Computed properties of Y2Au2ZnHg2 (Cm)

Y2Au2ZnHg2 was derived from Y2Au2Zn3 (C2/m) by replacing 66.7% of the Zn by Hg in an ordered pattern.

How was it computed?
r2SCAN: meta-GGA DFT, gave the structure
HSE06: hybrid DFT, relaxed for itself
PBEsol: plane-wave DFT, relaxed for itself
PET-MAD-S 1.6: machine-learned potential, relaxed for itself

Computing times, on virtual CPUs of a shared Intel Xeon server
Method | k-points | One run
r2SCAN | 9×9×6 | 4.6 min on 2 CPUs
PBEsol | 9×9×6 | 5.2 min on 1 CPU
r2SCAN+SOC | 9×9×6 | 5.1 min on 4 CPUs
HSE06 | 7×7×5 | 3 min on 6 CPUs
HSE12 | 7×7×5 | 3.2 min on 6 CPUs
PET-MAD-S 1.6 | n/a | under 1 s on 1 CPU
One run is the wall time to compute the 7-atom cell from scratch, at fixed geometry with those k-points, plus any analysis of its bands, orbitals and charges, which differs between methods.

HSE06 tends to make a metal's bands too wide and its moments too large, so a GGA is often nearer to measurement. The density of states is a broadened average over interpolated bands, and can be 20% or more from the value at the Fermi level itself.

Where are the atoms?
The crystal is monoclinic (Cm). Its primitive cell in extended XYZ format, in Å:
7
Lattice="5.0277 -2.2822 0.1264 5.0277 2.2822 0.1264 -2.153 0 6.5315" pbc="T T T"
Hg -2.116 0 6.468
Hg 0.017 0 2.864
Zn 7.608 0 3.974
Y 3.163 0 1.551
Y 4.784 0 5.273
Au 1.758 0 5.086
Au 6.34 0 1.669

What is known of its stability?
At 0 K, PET-MAD-S 1.6 finds no imaginary vibration in a supercell of 56 atoms. Its r2SCAN energy of mixing from Y2Au2Zn3 and Y2Au2Hg3 in the C2/m structure is −4 meV/atom.

What does the calculation predict?
Property | r2SCAN | HSE06 | PBEsol | PET-MAD-S 1.6
Formation energy (eV/atom) | −0.609 | −0.605 | −0.603 | −0.596
Volume per atom (Å³) | 21.59 | 21.77 | 20.94 | 21.66
Bulk modulus (GPa) | n/a | n/a | n/a | 81
Density of states within 0.4 eV of E_F (states/eV per atom) | 0.50 | 0.41 | 0.52 | n/a

It has no band gap in r2SCAN. It has none in HSE06 or HSE12 either.